Relaxed structures: TaVCrC2

In TaVCrC2, one C atom in 14 (next to 3 Ta and 3 V) was replaced by N or Si. All runs used one cell of 35 atoms, in which the atoms and the lattice relaxed.

TaVCrC2 (R3m), relaxed in r2SCAN:
{"group": "R3m", "cell": {"a": 2.993, "c": 20.602}, "sites": [["C", "3a", 0, 0, 0.3962], ["C", "3a", 0, 0, 0.6113], ["Cr", "3a", 0, 0, 0.7735], ["Ta", "3a", 0, 0, 0.2173], ["V", "3a", 0, 0, 0.0016]]}

TaVCrC2 (R3m), relaxed in r2SCAN+rVV10:
{"group": "R3m", "cell": {"a": 2.986, "c": 20.56}, "sites": [["C", "3a", 0, 0, 0.3962], ["C", "3a", 0, 0, 0.6113], ["Cr", "3a", 0, 0, 0.7738], ["Ta", "3a", 0, 0, 0.2171], ["V", "3a", 0, 0, 0.0016]]}

TaVCrC2 (R3m), relaxed in HSE06:
{"group": "R3m", "cell": {"a": 2.978, "c": 20.402}, "sites": [["C", "3a", 0, 0, 0.3883], ["C", "3a", 0, 0, 0.6035], ["Cr", "3a", 0, 0, 0.227], ["Ta", "3a", 0, 0, 0.7828], ["V", "3a", 0, 0, 0.9984]]}

TaVCrC2 (R3m), relaxed in HISS:
{"group": "R3m", "cell": {"a": 2.968, "c": 20.275}, "sites": [["C", "3a", 0, 0, 0.3966], ["C", "3a", 0, 0, 0.6117], ["Cr", "3a", 0, 0, 0.7731], ["Ta", "3a", 0, 0, 0.2172], ["V", "3a", 0, 0, 0.0015]]}

N substituting for C (next to 3 Ta and 3 V) in TaVCrC2 (R3m), 1 in 14, relaxed in r2SCAN:
{"group": "R3", "cell": {"a": 7.894, "c": 20.669}, "sites": [["C", "3a", 0, 0, 0.8899], ["C", "9b", 0.0477, 0.8098, 0.5563], ["C", "9b", 0.0478, 0.8094, 0.3409], ["C", "9b", 0.1422, 0.4288, 0.8898], ["C", "9b", 0.1425, 0.4281, 0.6742], ["Cr", "3a", 0, 0, 0.5124], ["Cr", "9b", 0.0443, 0.8078, 0.1786], ["Cr", "9b", 0.1438, 0.4297, 0.5118], ["N", "3a", 0, 0, 0.6753], ["Ta", "3a", 0, 0, 0.0685], ["Ta", "9b", 0.0475, 0.8098, 0.7353], ["Ta", "9b", 0.1427, 0.4282, 0.0686], ["V", "3a", 0, 0, 0.2844], ["V", "9b", 0.0474, 0.8094, 0.951], ["V", "9b", 0.1406, 0.4252, 0.2832]]}

N substituting for C (next to 3 Ta and 3 V) in TaVCrC2 (R3m), 1 in 14, relaxed in PBEsol:
{"group": "R3", "cell": {"a": 7.848, "c": 20.555}, "sites": [["C", "3a", 0, 0, 0.89], ["C", "9b", 0.0477, 0.8098, 0.5565], ["C", "9b", 0.0478, 0.8095, 0.3406], ["C", "9b", 0.1424, 0.4288, 0.89], ["C", "9b", 0.1426, 0.4282, 0.6739], ["Cr", "3a", 0, 0, 0.5122], ["Cr", "9b", 0.0455, 0.8084, 0.1788], ["Cr", "9b", 0.1434, 0.4293, 0.512], ["N", "3a", 0, 0, 0.6746], ["Ta", "3a", 0, 0, 0.0686], ["Ta", "9b", 0.0475, 0.8099, 0.7353], ["Ta", "9b", 0.1429, 0.4282, 0.0687], ["V", "3a", 0, 0, 0.2842], ["V", "9b", 0.0476, 0.8095, 0.9508], ["V", "9b", 0.1418, 0.427, 0.2835]]}

N substituting for C (next to 3 Ta and 3 V) in TaVCrC2 (R3m), 1 in 14, relaxed in HSE06:
{"group": "R3", "cell": {"a": 7.855, "c": 20.474}, "sites": [["C", "3a", 0, 0, 0.1104], ["C", "9b", 0.047, 0.2379, 0.7771], ["C", "9b", 0.0476, 0.2385, 0.9929], ["C", "9b", 0.1427, 0.7143, 0.3262], ["C", "9b", 0.1431, 0.7144, 0.1106], ["Cr", "3a", 0, 0, 0.4867], ["Cr", "9b", 0.0471, 0.2366, 0.1543], ["Cr", "9b", 0.141, 0.7101, 0.4876], ["N", "3a", 0, 0, 0.3247], ["Ta", "3a", 0, 0, 0.9314], ["Ta", "9b", 0.0475, 0.2384, 0.598], ["Ta", "9b", 0.143, 0.7143, 0.9312], ["V", "3a", 0, 0, 0.7157], ["V", "9b", 0.0487, 0.2417, 0.3835], ["V", "9b", 0.1425, 0.7141, 0.7155]]}

Si substituting for C (next to 3 Ta and 3 V) in TaVCrC2 (R3m), 1 in 14, relaxed in r2SCAN:
{"group": "R3", "cell": {"a": 8.046, "c": 20.543}, "sites": [["C", "3a", 0, 0, 0.7474], ["C", "9b", 0.048, 0.8134, 0.2], ["C", "9b", 0.05, 0.807, 0.4151], ["C", "9b", 0.1411, 0.4312, 0.5332], ["C", "9b", 0.1521, 0.4303, 0.7439], ["Cr", "3a", 0, 0, 0.3814], ["Cr", "9b", 0.043, 0.8041, 0.0345], ["Cr", "9b", 0.1462, 0.436, 0.3689], ["Si", "3a", 0, 0, 0.5128], ["Ta", "3a", 0, 0, 0.9252], ["Ta", "9b", 0.0481, 0.8045, 0.594], ["Ta", "9b", 0.1437, 0.4286, 0.9269], ["V", "3a", 0, 0, 0.1412], ["V", "9b", 0.0422, 0.8068, 0.8084], ["V", "9b", 0.1056, 0.3833, 0.1391]]}

Si substituting for C (next to 3 Ta and 3 V) in TaVCrC2 (R3m), 1 in 14, relaxed in PBEsol:
{"group": "R3", "cell": {"a": 7.999, "c": 20.419}, "sites": [["C", "3a", 0, 0, 0.7479], ["C", "9b", 0.0476, 0.8131, 0.1995], ["C", "9b", 0.0501, 0.8076, 0.4157], ["C", "9b", 0.1416, 0.4313, 0.5329], ["C", "9b", 0.1527, 0.4303, 0.7439], ["Cr", "3a", 0, 0, 0.3807], ["Cr", "9b", 0.045, 0.8048, 0.0347], ["Cr", "9b", 0.1467, 0.4357, 0.3692], ["Si", "3a", 0, 0, 0.5128], ["Ta", "3a", 0, 0, 0.9257], ["Ta", "9b", 0.0481, 0.8041, 0.5941], ["Ta", "9b", 0.1433, 0.4286, 0.927], ["V", "3a", 0, 0, 0.141], ["V", "9b", 0.0428, 0.8072, 0.8086], ["V", "9b", 0.1061, 0.3836, 0.1386]]}

Si substituting for C (next to 3 Ta and 3 V) in TaVCrC2 (R3m), 1 in 14, relaxed in r2SCAN+rVV10:
{"group": "R3", "cell": {"a": 8.027, "c": 20.493}, "sites": [["C", "3a", 0, 0, 0.1096], ["C", "9b", 0.0434, 0.2355, 0.9906], ["C", "9b", 0.0553, 0.2364, 0.7798], ["C", "9b", 0.1405, 0.7167, 0.1086], ["C", "9b", 0.1466, 0.7147, 0.3239], ["Cr", "3a", 0, 0, 0.4763], ["Cr", "9b", 0.0435, 0.2307, 0.1551], ["Cr", "9b", 0.1375, 0.7099, 0.4895], ["Si", "3a", 0, 0, 0.3442], ["Ta", "3a", 0, 0, 0.9317], ["Ta", "9b", 0.0483, 0.238, 0.5967], ["Ta", "9b", 0.1378, 0.7148, 0.9296], ["V", "3a", 0, 0, 0.716], ["V", "9b", 0.0501, 0.439, 0.0515], ["V", "9b", 0.1401, 0.7088, 0.7154]]}

Si substituting for C (next to 3 Ta and 3 V) in TaVCrC2 (R3m), 1 in 14, relaxed in HSE06:
{"group": "R3", "cell": {"a": 8.008, "c": 20.348}, "sites": [["C", "3a", 0, 0, 0.89], ["C", "9b", 0.0484, 0.8139, 0.3426], ["C", "9b", 0.0494, 0.8073, 0.5588], ["C", "9b", 0.1408, 0.4315, 0.676], ["C", "9b", 0.1531, 0.43, 0.8862], ["Cr", "3a", 0, 0, 0.5265], ["Cr", "9b", 0.0415, 0.8026, 0.1772], ["Cr", "9b", 0.1455, 0.4376, 0.5116], ["Si", "3a", 0, 0, 0.6518], ["Ta", "3a", 0, 0, 0.0684], ["Ta", "9b", 0.0479, 0.8059, 0.7369], ["Ta", "9b", 0.1444, 0.4287, 0.0703], ["V", "3a", 0, 0, 0.2838], ["V", "9b", 0.0414, 0.8059, 0.9516], ["V", "9b", 0.1013, 0.3794, 0.2821]]}

Si substituting for C (next to 3 Ta and 3 V) in TaVCrC2 (R3m), 1 in 14, relaxed in HISS (doubtful: the result may have an error that comes from the set-up or the analysis):
{"group": "R3", "cell": {"a": 7.983, "c": 20.265}, "sites": [["C", "3a", 0, 0, 0.1753], ["C", "9b", 0.0444, 0.8075, 0.8467], ["C", "9b", 0.0494, 0.8147, 0.6284], ["C", "9b", 0.1404, 0.4322, 0.962], ["C", "9b", 0.1551, 0.4301, 0.1717], ["Cr", "3a", 0, 0, 0.8149], ["Cr", "9b", 0.0468, 0.8085, 0.4625], ["Cr", "9b", 0.1373, 0.4407, 0.7962], ["Si", "3a", 0, 0, 0.9339], ["Ta", "3a", 0, 0, 0.3539], ["Ta", "9b", 0.0488, 0.8084, 0.0219], ["Ta", "9b", 0.146, 0.4298, 0.3566], ["V", "3a", 0, 0, 0.5693], ["V", "9b", 0.0418, 0.8032, 0.2368], ["V", "9b", 0.0969, 0.3765, 0.5682]]}
